Relaxed structures from a DFT study of K on Zn's site in ZnInGaO4 (R3m)

They can include metastable forms and reference structures, such as a clean host or a free molecule. Learned potentials proposed many of the starting structures, and made any amorphous part.

A periodic cell (Ga9In9KO36Zn8, charge -1), relaxed in r2SCAN:
63
Lattice="-4.966 -8.6013 0 4.966 -8.6013 0 -1.6553 -4.7785 8.5883" pbc="T T T"
Zn -0.005 -11.466 0.045
Zn 0.004 -5.738 0.024
O 1.679 -6.705 0.55
O -1.678 -12.439 0.559
O 1.687 -12.446 0.564
O -3.057 -9.706 0.638
O -0.003 -9.531 0.56
O -1.678 -6.686 0.557
O -0.016 -3.807 0.557
O 0.013 -14.909 0.696
O 2.978 -9.767 0.698
O -0.015 -11.46 2.419
O -0.006 -17.201 2.482
Ga -0.005 -15.259 2.537
Ga -1.661 -12.427 2.525
Ga 1.649 -12.423 2.501
Ga -3.29 -9.57 2.513
Ga -0.001 -9.551 2.525
Ga 3.278 -9.572 2.537
Ga -1.638 -6.707 2.519
Ga 1.657 -6.691 2.545
O 0.014 -5.743 2.46
Ga 0.024 -3.83 2.519
O -1.699 -14.325 2.61
O -3.304 -11.492 2.558
O -1.633 -8.595 2.56
O 1.623 -8.568 2.611
O 1.704 -14.335 2.669
O 3.333 -11.514 2.671
O -4.871 -12.442 4.443
O 1.535 -12.356 4.423
O -1.594 -6.764 4.445
O -1.651 -18.117 4.478
O -3.318 -15.288 4.515
O -0.034 -15.32 4.478
O -1.627 -12.404 4.492
O -3.321 -9.552 4.471
O -0.004 -9.594 4.493
In 1.655 -14.332 5.364
In 3.311 -11.472 5.363
In -1.659 -14.331 5.547
In -3.304 -11.468 5.518
In -1.653 -8.612 5.519
In 1.65 -8.6 5.548
In 0.006 -5.735 5.515
In -0.004 -17.203 5.567
In -0.007 -11.467 5.596
O -1.688 -4.76 6.231
O -1.657 -16.245 6.645
O -3.305 -13.363 6.607
O 0.017 -13.399 6.592
O -4.979 -10.529 6.568
O -1.674 -10.503 6.641
O 1.679 -10.519 6.589
O -0.012 -7.657 6.606
O -3.303 -7.626 6.567
Zn -0.031 -13.392 8.548
K 3.244 -13.349 8.513
Zn -4.954 -10.496 8.519
Zn 1.651 -10.484 8.546
Zn -3.324 -7.671 8.518
Zn -3.29 -13.381 8.564
Zn 0.01 -7.668 8.563

A periodic cell (Ga9In9KO36Zn8, charge +1), relaxed in r2SCAN:
63
Lattice="-4.966 -8.6013 0 4.966 -8.6013 0 -1.6553 -4.7785 8.5883" pbc="T T T"
Zn 0.058 -11.492 0
Zn 1.426 -8.702 0.003
O -1.672 -12.338 0.525
O 1.667 -6.76 0.536
O -0.048 -3.811 0.526
O 1.621 -12.572 0.561
O -0.181 -9.611 0.569
O -3.566 -8.841 0.633
O -1.448 -6.661 0.566
O 2.867 -9.828 0.699
O -3.849 -7.378 0.972
O -1.482 -14.407 2.241
O -3.298 -11.318 2.224
Ga 1.639 -12.453 2.524
Ga -1.623 -12.412 2.488
O 0.011 -11.459 2.473
O -1.703 -8.607 2.51
Ga -1.6 -6.689 2.503
Ga 1.718 -6.703 2.524
O 0.094 -5.704 2.526
Ga 0.03 -3.794 2.491
O 1.691 -14.331 2.615
Ga -0.071 -9.555 2.556
Ga 3.159 -9.644 2.554
Ga -3.401 -9.455 2.588
O 1.55 -8.577 2.562
O -0.18 -17.282 2.68
Ga 0.105 -15.399 2.668
O 3.306 -11.564 2.651
O -1.69 -12.472 4.397
O -4.797 -12.37 4.396
O -1.582 -6.757 4.431
O -1.747 -18.194 4.518
O -3.202 -15.27 4.46
O -0.001 -15.297 4.539
O 1.568 -12.416 4.47
O -3.317 -9.575 4.497
O -0.015 -9.566 4.515
In 3.338 -11.514 5.381
In 0.057 -5.721 5.434
In -0.038 -17.243 5.54
In 1.703 -14.354 5.474
In -0.005 -11.488 5.519
In -1.649 -8.591 5.546
In -1.629 -14.345 5.618
In -3.282 -11.47 5.569
In 1.653 -8.598 5.56
O -1.582 -4.791 6.316
O -1.65 -16.27 6.635
O -3.288 -13.375 6.611
O 0.016 -13.371 6.635
O -4.984 -10.559 6.604
O -1.626 -10.517 6.595
O -3.315 -7.669 6.575
O 1.668 -10.551 6.653
O 0.027 -7.598 6.658
K 2.454 -12.761 8.376
Zn 1.58 -16.304 8.519
Zn -4.741 -10.57 8.513
Zn -1.573 -10.483 8.55
Zn 1.273 -10.243 8.481
Zn -3.341 -13.314 8.558
Zn -0.071 -7.66 8.583

A periodic cell (Ga9In9KO36Zn8, atomic moments summing to 0.9 μB), relaxed in r2SCAN:
63
Lattice="-4.966 -8.6013 0 4.966 -8.6013 0 -1.6553 -4.7785 8.5883" pbc="T T T"
Zn 0.004 -11.471 0.045
Zn -0.001 -5.735 0.025
O -1.687 -6.692 0.546
O 1.673 -6.702 0.547
O -0.015 -3.795 0.546
O -1.676 -12.439 0.552
O 1.688 -12.446 0.56
O -3.027 -9.722 0.62
O 0 -9.533 0.553
O -0.004 -14.907 0.681
O 2.968 -9.753 0.682
O -0.016 -11.46 2.403
O 0.007 -5.739 2.437
O 0.006 -17.21 2.454
Ga -0.008 -15.262 2.55
Ga 1.651 -12.424 2.511
O -3.298 -11.486 2.522
O -1.636 -8.604 2.523
Ga -1.642 -6.708 2.522
Ga 1.652 -6.689 2.548
Ga 0.022 -3.827 2.523
O -1.697 -14.324 2.586
O 1.696 -14.339 2.644
Ga -1.657 -12.428 2.555
O 3.333 -11.505 2.645
Ga -3.285 -9.573 2.554
Ga 0.001 -9.555 2.554
Ga 3.278 -9.568 2.552
O 1.623 -8.572 2.587
O -4.866 -12.433 4.437
O 1.539 -12.359 4.423
O -1.599 -6.773 4.436
O -1.645 -18.115 4.479
O -3.319 -15.288 4.506
O -0.034 -15.324 4.478
O -1.633 -12.405 4.5
O -3.319 -9.554 4.486
O -0.007 -9.587 4.499
In 1.657 -14.336 5.376
In 3.309 -11.47 5.377
In -3.305 -11.468 5.544
In -1.654 -8.606 5.543
In 0.003 -5.737 5.507
In -0.006 -17.2 5.587
In -1.661 -14.339 5.553
In -0.004 -11.466 5.601
In 1.656 -8.598 5.554
O -1.683 -4.762 6.233
O -3.308 -13.371 6.615
O 0.012 -13.399 6.593
O -4.983 -10.53 6.579
O -1.671 -10.503 6.646
O 1.676 -10.514 6.595
O -0.006 -7.653 6.616
O -3.306 -7.622 6.58
O -1.661 -16.243 6.655
Zn -0.039 -13.375 8.54
K 3.266 -13.363 8.517
Zn -4.956 -10.492 8.526
Zn 1.632 -10.485 8.541
Zn -3.327 -7.672 8.526
Zn -3.272 -13.37 8.565
Zn 0.009 -7.687 8.565

A periodic cell (Ga25In25KO100Zn24, charge -1), relaxed in r2SCAN:
175
Lattice="-8.2766 -4.7785 8.5883 0 9.557 8.5883 -8.2766 4.7785 -8.5883" pbc="T T T"
Ga -9.968 3.803 -6.056
Ga -6.598 3.81 -6.061
O -8.285 4.783 -6.094
Ga -8.277 6.731 -6.056
O -9.937 3.826 -4.112
O -6.624 3.824 -4.115
O -8.281 6.693 -4.112
In -9.935 1.906 -3.072
In -6.621 1.907 -3.061
In -11.595 4.781 -3.06
In -8.279 4.78 -3.051
In -4.962 4.78 -3.061
In -9.938 7.651 -3.061
In -6.618 7.651 -3.071
In -13.241 1.912 -3.026
In -3.314 1.913 -3.023
In -8.276 10.511 -3.026
O -11.581 2.871 -1.982
O -8.279 2.868 -1.991
O -4.975 2.873 -1.979
O -9.932 5.735 -1.987
O -6.623 5.736 -1.991
O -8.276 8.594 -1.982
Zn -9.919 0.022 -0.013
Zn -6.643 0.021 -0.008
Zn -11.584 2.868 -0.015
Zn -8.277 2.874 -0.026
Zn -4.966 2.868 -0.009
Zn -13.212 5.74 -0.007
Zn -9.924 5.73 -0.023
Zn -6.627 5.731 -0.026
Zn -3.34 5.743 -0.008
Zn -11.577 8.572 -0.007
Zn -8.276 8.598 -0.015
Zn -4.978 8.579 -0.013
O -13.242 1.917 0.554
O -9.925 1.926 0.559
O -6.629 1.926 0.559
O -3.308 1.91 0.552
O -11.569 4.777 0.559
O -8.275 4.778 0.557
O -4.982 4.778 0.559
O -9.921 7.631 0.559
O -6.63 7.633 0.559
O -8.282 10.51 0.554
Ga -11.588 -0.941 2.526
Ga -8.278 -0.948 2.516
Ga -4.967 -0.941 2.525
O -9.926 0.012 2.516
O -6.631 0.012 2.515
Ga -13.225 1.921 2.535
Ga -9.927 1.915 2.532
Ga -6.625 1.915 2.532
Ga -3.326 1.921 2.538
O -11.572 2.874 2.513
O -8.276 2.872 2.521
O -4.978 2.874 2.507
Ga -14.884 4.772 2.524
Ga -11.58 4.779 2.533
Ga -8.275 4.778 2.532
Ga -4.971 4.78 2.532
Ga -1.668 4.772 2.525
O -13.225 5.735 2.515
O -9.926 5.731 2.52
O -6.625 5.731 2.521
O -3.325 5.737 2.515
Ga -13.235 7.642 2.518
Ga -9.929 7.64 2.533
Ga -6.621 7.639 2.532
Ga -3.317 7.644 2.516
O -11.579 8.586 2.515
O -8.274 8.585 2.513
O -4.973 8.591 2.516
Ga -11.575 10.504 2.524
Ga -8.276 10.493 2.535
Ga -4.979 10.507 2.526
O -13.209 0.039 2.59
O -3.349 0.042 2.601
O -14.843 2.879 2.613
O -1.71 2.88 2.6
O -9.915 11.414 2.614
O -6.638 11.42 2.589
O -11.573 -0.966 4.482
O -4.986 -0.965 4.482
O -8.278 -0.932 4.463
O -13.214 1.924 4.506
O -9.928 1.912 4.488
O -6.624 1.913 4.487
O -3.339 1.928 4.509
O -14.897 4.803 4.482
O -11.585 4.782 4.488
O -8.276 4.778 4.488
O -4.969 4.78 4.487
O -1.657 4.801 4.482
O -13.227 7.637 4.465
O -9.934 7.642 4.488
O -6.62 7.642 4.488
O -3.332 7.635 4.463
O -11.608 10.5 4.482
O -8.273 10.482 4.506
O -4.95 10.505 4.482
In -8.277 -2.859 5.419
In -14.889 8.596 5.436
In -1.662 8.598 5.419
In -9.933 -0.003 5.563
In -6.622 -0.003 5.561
In -11.583 2.87 5.564
In -8.276 2.862 5.559
In -4.971 2.87 5.569
In -13.246 5.736 5.563
In -9.936 5.737 5.557
In -6.617 5.736 5.56
In -3.309 5.736 5.561
In -11.59 8.603 5.563
In -8.277 8.597 5.564
In -4.964 8.604 5.563
O -9.916 -1.926 6.593
O -6.639 -1.927 6.591
O -8.277 0.948 6.626
O -4.966 0.949 6.617
O -11.589 0.95 6.616
O -13.25 3.823 6.612
O -9.93 3.825 6.615
O -6.624 3.825 6.62
O -3.304 3.826 6.617
O -14.903 6.709 6.597
O -11.594 6.694 6.626
O -8.277 6.688 6.615
O -4.959 6.694 6.626
O -1.65 6.713 6.592
O -13.261 9.552 6.597
O -9.936 9.563 6.613
O -6.617 9.562 6.616
O -3.289 9.551 6.593
Zn -9.956 -1.865 8.558
Zn -6.594 -1.866 8.553
Zn -8.276 0.917 8.605
Zn -9.935 3.821 8.579
Zn -6.618 3.822 8.586
Zn -1.682 6.643 8.553
Zn -14.877 6.654 8.565
Zn -11.621 6.709 8.606
Zn -8.277 6.694 8.579
Zn -4.932 6.709 8.605
Zn -13.201 9.557 8.566
Zn -3.363 9.554 8.558
O -9.978 0.034 9.144
O -6.574 0.032 9.146
O -11.59 2.871 9.14
O -8.28 2.862 9.125
O -4.963 2.866 9.14
O -13.241 5.683 9.143
O -9.935 5.736 9.126
O -6.618 5.74 9.125
O -3.315 5.677 9.146
O -11.542 8.626 9.143
O -8.281 8.603 9.14
O -5.019 8.625 9.144
O -8.273 -2.473 9.273
O -14.595 8.427 9.261
O -1.997 8.399 9.274
O -8.276 0.914 11.033
O -11.623 6.71 11.031
O -4.929 6.711 11.033
Ga -8.276 2.837 11.076
O -9.935 3.82 11.091
O -6.616 3.82 11.08
Ga -9.957 5.749 11.074
Ga -6.594 5.749 11.076
O -8.275 6.695 11.092
O -8.272 2.779 12.986
O -10.014 5.782 12.985
O -6.542 5.775 12.986
O -8.277 4.779 14.816
K -8.308 4.794 17.11

A periodic cell (Ga9In9KO36Zn8, charge +1), relaxed in HSE06:
63
Lattice="-4.966 -8.6013 0 4.966 -8.6013 0 -1.6553 -4.7785 8.5883" pbc="T T T"
O -1.682 -12.357 0.54
O 1.67 -6.75 0.543
O -0.039 -3.814 0.531
O 1.61 -12.564 0.558
O -0.173 -9.599 0.568
O -1.456 -6.651 0.584
O 2.871 -9.818 0.706
O -3.541 -8.789 0.651
O -3.859 -7.385 0.958
O -3.301 -11.312 2.236
O -1.48 -14.417 2.265
Ga 1.636 -12.453 2.524
Ga -1.621 -12.413 2.494
O 0.007 -11.456 2.466
O -1.7 -8.61 2.527
Ga -1.609 -6.691 2.514
Ga 1.713 -6.703 2.53
O 0.091 -5.707 2.534
Ga 0.032 -3.799 2.494
O 1.682 -14.329 2.624
O 3.304 -11.568 2.634
Ga -0.067 -9.553 2.556
Ga 3.169 -9.643 2.553
Ga -3.398 -9.46 2.604
O 1.552 -8.576 2.574
O -0.174 -17.285 2.668
Ga 0.098 -15.406 2.681
O -1.69 -12.468 4.393
O -4.806 -12.367 4.396
O -1.585 -6.761 4.437
O -1.735 -18.195 4.522
O -3.209 -15.272 4.47
O 1.563 -12.407 4.469
O -3.325 -9.565 4.509
O -0.015 -9.57 4.519
O 0.003 -15.315 4.551
In 3.338 -11.514 5.373
In 0.057 -5.721 5.436
In 1.698 -14.353 5.46
In -0.01 -11.486 5.525
In -1.649 -8.595 5.547
In 1.648 -8.605 5.55
In -0.028 -17.247 5.573
In -1.633 -14.338 5.609
In -3.281 -11.469 5.554
O -1.592 -4.792 6.289
O -1.656 -16.269 6.619
O -3.293 -13.37 6.596
O 0.008 -13.376 6.616
O -4.98 -10.564 6.598
O -1.632 -10.52 6.586
O 1.666 -10.549 6.64
O -3.306 -7.66 6.576
O 0.029 -7.6 6.641
K 2.479 -12.793 8.358
Zn 1.58 -16.298 8.531
Zn -3.321 -13.289 8.547
Zn -4.741 -10.562 8.515
Zn -1.584 -10.489 8.546
Zn 1.289 -10.261 8.472
Zn -1.615 -16.262 8.582
Zn -0.215 -13.477 8.584
Zn -0.072 -7.688 8.566

A periodic cell (Ga9In9KO36Zn8, charge -1), relaxed in HSE06:
63
Lattice="-4.966 -8.6013 0 4.966 -8.6013 0 -1.6553 -4.7785 8.5883" pbc="T T T"
Zn -0.006 -11.466 0.04
Zn 0.003 -5.738 0.017
O 1.676 -6.704 0.547
O -1.674 -12.435 0.565
O 1.68 -12.442 0.568
O -3.066 -9.7 0.646
O -0.003 -9.539 0.565
O -1.674 -6.688 0.559
O -0.013 -3.81 0.558
O 0.012 -14.915 0.696
O 2.985 -9.762 0.698
O -0.016 -11.46 2.437
O -0.008 -17.2 2.488
Ga -0.007 -15.258 2.531
Ga -1.662 -12.427 2.528
Ga 1.653 -12.424 2.499
Ga -3.289 -9.571 2.514
Ga -0.002 -9.551 2.528
Ga 3.276 -9.57 2.532
Ga -1.642 -6.708 2.52
Ga 1.654 -6.69 2.54
O 0.012 -5.742 2.474
Ga 0.022 -3.827 2.52
O -1.704 -14.325 2.608
O -3.303 -11.494 2.558
O -1.631 -8.596 2.559
O 1.62 -8.565 2.609
O 1.704 -14.335 2.662
O 3.333 -11.513 2.663
O -4.872 -12.433 4.445
O 1.542 -12.361 4.421
O -1.602 -6.767 4.445
O -1.654 -18.122 4.474
O -3.31 -15.293 4.513
O -0.032 -15.314 4.474
O -1.631 -12.41 4.496
O -3.317 -9.555 4.473
O -0.002 -9.587 4.496
In 1.653 -14.336 5.369
In 3.31 -11.468 5.368
In -3.301 -11.468 5.527
In -1.652 -8.611 5.526
In 0.011 -5.74 5.501
In 0 -17.204 5.561
In -1.658 -14.331 5.554
In -0.006 -11.466 5.587
In 1.649 -8.602 5.554
O -1.682 -4.763 6.226
O -1.653 -16.249 6.629
O -3.309 -13.369 6.603
O 0.018 -13.397 6.585
O -4.979 -10.526 6.564
O -1.67 -10.504 6.627
O 1.679 -10.519 6.584
O -0.009 -7.652 6.603
O -3.306 -7.627 6.564
K 3.245 -13.348 8.511
Zn -4.953 -10.49 8.526
Zn 1.649 -10.477 8.55
Zn -3.327 -7.673 8.526
Zn -3.289 -13.386 8.57
Zn -0.037 -13.396 8.55
Zn 0.015 -7.664 8.57

A periodic cell (Ga9In9KO36Zn8, net moment 1 μB), relaxed in HSE06:
63
Lattice="-4.966 -8.6013 0 4.966 -8.6013 0 -1.6553 -4.7785 8.5883" pbc="T T T"
Zn 0.003 -11.472 0.027
Zn 0.001 -5.736 0.03
O -1.659 -12.44 0.566
O 1.666 -12.434 0.573
O -2.972 -9.752 0.592
O 0.008 -9.549 0.565
O -1.68 -6.687 0.559
O 1.664 -6.697 0.553
O -0.015 -3.804 0.559
O -0.002 -14.984 0.681
O 3.036 -9.715 0.683
O 0.034 -17.225 2.465
Ga -0.008 -15.257 2.529
Ga -1.66 -12.42 2.548
Ga 1.646 -12.421 2.509
O -0.024 -11.456 2.453
O -3.295 -11.432 2.489
Ga -0.007 -9.557 2.548
Ga 3.274 -9.57 2.53
O -1.681 -8.634 2.49
Ga -1.658 -6.71 2.522
Ga 1.649 -6.687 2.534
O -0.002 -5.733 2.49
Ga 0.015 -3.811 2.522
O -1.706 -14.315 2.596
O 1.695 -14.332 2.632
O 3.325 -11.508 2.632
O 1.61 -8.569 2.597
Ga -3.314 -9.557 2.681
O -4.858 -12.396 4.432
O 1.543 -12.361 4.424
O -1.626 -6.799 4.432
O -1.643 -18.115 4.464
O -3.313 -15.291 4.503
O -0.033 -15.327 4.463
O -1.665 -12.393 4.498
O -0.033 -9.566 4.499
O -3.324 -9.55 4.557
In 1.637 -14.334 5.382
In 3.299 -11.455 5.383
In -0.001 -5.734 5.439
In -1.66 -14.33 5.537
In 1.647 -8.601 5.537
In -0.021 -17.191 5.608
In -3.311 -11.467 5.59
In -0.014 -11.462 5.579
In -1.657 -8.603 5.591
O -1.677 -4.767 6.21
O -1.675 -16.236 6.623
O -3.329 -13.38 6.596
O -0.002 -13.392 6.576
O -5 -10.527 6.585
O -1.666 -10.507 6.648
O 1.664 -10.506 6.576
O -3.315 -7.609 6.585
O -0.009 -7.629 6.597
Zn -0.011 -19.083 8.545
Zn 1.62 -16.258 8.545
Zn -0.012 -13.384 8.545
Zn -3.163 -13.317 8.525
Zn 1.653 -10.505 8.545
Zn 0.02 -7.807 8.527
K -1.592 -4.823 8.5

A periodic cell (Ga9In9KO36Zn8, charge +1), relaxed in DD-RSH-CAM:
63
Lattice="-4.966 -8.6013 0 4.966 -8.6013 0 -1.6553 -4.7785 8.5883" pbc="T T T"
Zn 0.025 -11.479 0.001
Zn 1.461 -8.695 0.004
O -0.037 -3.818 0.54
O 1.609 -12.557 0.566
O -1.691 -12.373 0.55
O -0.162 -9.587 0.574
O 1.668 -6.743 0.553
O -1.464 -6.643 0.597
O 2.889 -9.807 0.717
O -3.525 -8.767 0.68
O -3.866 -7.389 0.963
O -3.303 -11.31 2.249
O -1.482 -14.422 2.283
Ga 1.631 -12.452 2.526
Ga -1.622 -12.413 2.495
O 0 -11.454 2.456
O -1.695 -8.609 2.533
Ga -1.612 -6.691 2.521
Ga 1.708 -6.706 2.532
O 0.088 -5.709 2.535
Ga 0.028 -3.799 2.495
O 1.677 -14.328 2.627
O 3.301 -11.565 2.626
Ga -0.065 -9.551 2.556
Ga 3.178 -9.637 2.557
Ga -3.392 -9.459 2.613
O 1.556 -8.577 2.575
O -0.165 -17.284 2.678
Ga 0.096 -15.409 2.69
O -1.69 -12.466 4.391
O -4.81 -12.366 4.39
O -1.589 -6.765 4.434
O -1.734 -18.194 4.521
O -3.216 -15.273 4.47
O 1.555 -12.4 4.46
O -3.325 -9.561 4.511
O -0.016 -9.572 4.515
O 0.002 -15.318 4.552
In 1.691 -14.352 5.444
In 3.335 -11.509 5.358
In 0.055 -5.721 5.427
In -3.284 -11.47 5.542
In -0.014 -11.486 5.523
In -1.651 -8.597 5.543
In 1.646 -8.607 5.544
In -0.026 -17.246 5.581
In -1.639 -14.338 5.605
O -1.6 -4.788 6.247
O -1.66 -16.269 6.612
O -3.298 -13.368 6.587
O 0.002 -13.378 6.605
O -4.976 -10.563 6.591
O -1.637 -10.523 6.578
O 1.659 -10.548 6.63
O -3.306 -7.656 6.572
O 0.026 -7.607 6.627
K 2.519 -12.831 8.342
Zn 1.578 -16.294 8.541
Zn -4.738 -10.556 8.52
Zn 1.31 -10.286 8.476
Zn -3.309 -13.272 8.551
Zn -1.591 -10.494 8.551
Zn -0.071 -7.712 8.565

A periodic cell (Ga9In9KO36Zn8, charge -1), relaxed in DD-RSH-CAM:
63
Lattice="-4.966 -8.6013 0 4.966 -8.6013 0 -1.6553 -4.7785 8.5883" pbc="T T T"
Zn -0.005 -11.467 0.047
Zn 0.002 -5.737 0.021
O -1.671 -12.435 0.577
O 1.679 -12.44 0.584
O -0.001 -9.542 0.577
O -1.673 -6.689 0.569
O 1.675 -6.704 0.556
O -0.011 -3.81 0.569
O 0.011 -14.929 0.702
O 2.998 -9.753 0.704
O -3.066 -9.7 0.658
O -0.016 -11.46 2.446
O -0.008 -17.2 2.49
Ga -0.007 -15.257 2.533
Ga -1.663 -12.427 2.532
Ga 1.652 -12.424 2.508
Ga -3.287 -9.572 2.518
Ga -0.003 -9.55 2.532
Ga 3.276 -9.57 2.534
Ga -1.644 -6.708 2.525
Ga 1.653 -6.69 2.541
O 0.011 -5.742 2.479
Ga 0.021 -3.826 2.525
O -1.706 -14.324 2.603
O -3.303 -11.496 2.554
O -1.629 -8.595 2.556
O 1.619 -8.565 2.604
O 1.703 -14.334 2.655
O 3.332 -11.513 2.657
O -4.874 -12.427 4.443
O 1.546 -12.363 4.423
O -1.608 -6.769 4.444
O -1.657 -18.128 4.472
O -3.309 -15.293 4.51
O -0.029 -15.308 4.472
O -1.636 -12.411 4.496
O -3.314 -9.557 4.472
O -0.003 -9.582 4.496
In 1.651 -14.336 5.369
In 3.309 -11.467 5.369
In 0 -17.204 5.548
In -1.659 -14.331 5.549
In -3.303 -11.468 5.524
In -1.653 -8.61 5.524
In 1.649 -8.602 5.549
In 0.011 -5.74 5.485
In -0.007 -11.466 5.574
O -1.68 -4.765 6.207
O -1.651 -16.249 6.616
O -3.31 -13.373 6.594
O 0.011 -13.394 6.576
O -4.977 -10.52 6.558
O -1.669 -10.505 6.615
O 1.672 -10.516 6.575
O -3.31 -7.633 6.557
O -0.007 -7.65 6.593
K 3.255 -13.353 8.499
Zn -4.956 -10.485 8.536
Zn -3.332 -7.672 8.535
Zn -3.313 -19.076 8.556
Zn -4.945 -16.265 8.576
Zn -3.287 -13.391 8.576
Zn -0.037 -13.4 8.557

A periodic cell (Ga9In9KO36Zn8, net moment 1 μB), relaxed in DD-RSH-CAM:
63
Lattice="-4.966 -8.6013 0 4.966 -8.6013 0 -1.6553 -4.7785 8.5883" pbc="T T T"
Zn -0.001 -11.469 0.035
Zn 0.005 -5.738 0.04
O -1.66 -12.446 0.577
O 1.665 -12.433 0.587
O -2.969 -9.755 0.579
O 0.012 -9.545 0.577
O -1.68 -6.682 0.572
O 1.672 -6.702 0.563
O -0.02 -3.807 0.572
O 0.003 -14.994 0.693
O 3.046 -9.715 0.695
O 0.039 -17.228 2.472
Ga -0.006 -15.258 2.534
Ga -1.661 -12.418 2.545
Ga 1.646 -12.421 2.515
O -0.022 -11.456 2.45
O -3.297 -11.422 2.477
Ga -0.01 -9.556 2.546
Ga 3.276 -9.572 2.535
O -1.69 -8.638 2.479
Ga -1.661 -6.71 2.525
Ga 1.654 -6.69 2.535
O 0.002 -5.736 2.482
Ga 0.014 -3.81 2.525
O -1.701 -14.315 2.6
O 1.693 -14.331 2.641
O 3.323 -11.507 2.642
O 1.613 -8.573 2.601
Ga -3.316 -9.555 2.707
O -4.85 -12.401 4.427
O 1.54 -12.359 4.425
O -1.618 -6.802 4.427
O -1.643 -18.114 4.467
O -3.311 -15.292 4.499
O -0.033 -15.328 4.467
O -1.665 -12.391 4.491
O -0.035 -9.567 4.492
O -3.32 -9.553 4.564
In 1.643 -14.335 5.365
In 3.304 -11.459 5.366
In 0.004 -5.737 5.432
In -1.662 -14.325 5.527
In 1.643 -8.601 5.528
In -0.017 -17.194 5.607
In -3.31 -11.469 5.586
In -0.017 -11.46 5.57
In -1.656 -8.603 5.587
O -1.673 -4.768 6.187
O -1.671 -16.237 6.612
O -3.323 -13.377 6.587
O -0.001 -13.393 6.564
O -5 -10.527 6.579
O -1.663 -10.508 6.643
O 1.665 -10.506 6.563
O -3.316 -7.608 6.579
O -0.009 -7.636 6.588
Zn -0.007 -13.394 8.549
Zn -3.141 -13.3 8.521
Zn 1.663 -10.505 8.548
Zn 0.016 -7.835 8.522
K -1.597 -4.821 8.494
Zn -0.013 -19.08 8.552
Zn 1.616 -16.258 8.552
